Crystal record: Ca2LuVO6 (P21/c)

The starting structure is that of Sr2LuBiO6 (P21/c), with Bi replaced by V, and Sr replaced by Ca. With the Lu_3 pseudopotential, Lu's bonds to O and F come out up to about 1% shorter than in all-electron runs with the same functional, and volumes up to 4% smaller.

VASP relaxed the atoms and the lattice in PBE+U, with PBE PAW potentials (O, Ca_pv, V_pv, Lu_3), a 520 eV cutoff, Gaussian smearing of 0.05 eV, U = 3.25 eV on V d and 5×4×3 k-points along the computed cell's own vectors. r2SCAN was run once at that geometry, with no U, from the same starting spins. The spins are collinear and spin–orbit coupling is left out, so no moment has an orbital part. An atom's moment is the part within a sphere round it, so the atoms' moments needn't add up to the cell's.

Computing times, on virtual CPUs of a shared server
Method | k-points | Work | Runs | Total CPU time
PBE+U (VASP) | 5×4×3 | 1 cell of 20 atoms, relaxed | 3 | 88 min
r2SCAN (VASP) | 5×4×3 | 1 cell of 20 atoms, fixed geometry | 1 | 62 min
A total includes any relaxation, mostly from another method's geometry, and further runs for band edges, spin states, other properties or references, whose cells and meshes can differ.

The PBE+U formation energy is against the pure elements, each relaxed by the same method but with no U on V. It includes the fitted corrections of Wang et al. (2021) that the Materials Project uses: −0.687 eV for each O and −1.700 eV for each V. In a test on known compounds, such values lay typically 0.05 eV per atom from measured enthalpies, and over 0.18 in one case of ten. It doesn't show whether the crystal is stable against other compounds.

Property | Method and value
Net spin moment of the 20-atom cell | PBE+U gives 0.00 μB, r2SCAN gives 0.00 μB
Formation energy | PBE+U gives −3.260 eV/atom
Volume | PBE+U gives 12.27 Å³ per atom

In PBE+U the state given has no atom with a moment of 0.1 μB or more, and a gap at the computed k-points. Its spins started with sizes of 3 μB on V. The crystal was first relaxed from a start with parallel spins, and one other pattern of signs was then tried at that geometry. That ended with much the same moments as the first. An order that wasn't tried may lie lower. The relaxation kept the symmetry of the atoms and their starting spins. Any distortions of under 0.02 Å were then averaged out.

The crystal is monoclinic (P21/c). Its 20-atom cell in fractional coordinates:
a, b, c = 5.491, 5.677, 9.566 Å; α, β, γ = 90°, 124.63°, 90°
O 0.7684 0.3122 0.5483
O 0.2316 0.8122 0.9517
O 0.2316 0.6878 0.4517
O 0.7684 0.1878 0.0483
O 0.8714 0.7792 0.5552
O 0.1286 0.2792 0.9448
O 0.1286 0.2208 0.4448
O 0.8714 0.7208 0.0552
O 0.6708 0.966 0.7681
O 0.3292 0.466 0.7319
O 0.3292 0.034 0.2319
O 0.6708 0.534 0.2681
Ca 0.7628 0.5528 0.7488
Ca 0.2372 0.0528 0.7512
Ca 0.7628 0.9472 0.2488
Ca 0.2372 0.4472 0.2512
V 0 0 0
V 0 0.5 0.5
Lu 0.5 0.5 0
Lu 0.5 0 0.5

Spin moments in μB, in the same order of atoms:
PBE+U: 0.00 0.00 0.00 0.00 0.00 0.00 0.00 0.00 0.00 0.00 0.00 0.00 0.00 0.00 0.00 0.00 0.00 0.00 0.00 0.00
r2SCAN: 0.00 0.00 0.00 0.00 0.00 0.00 0.00 0.00 0.00 0.00 0.00 0.00 0.00 0.00 0.00 0.00 0.00 0.00 0.00 0.00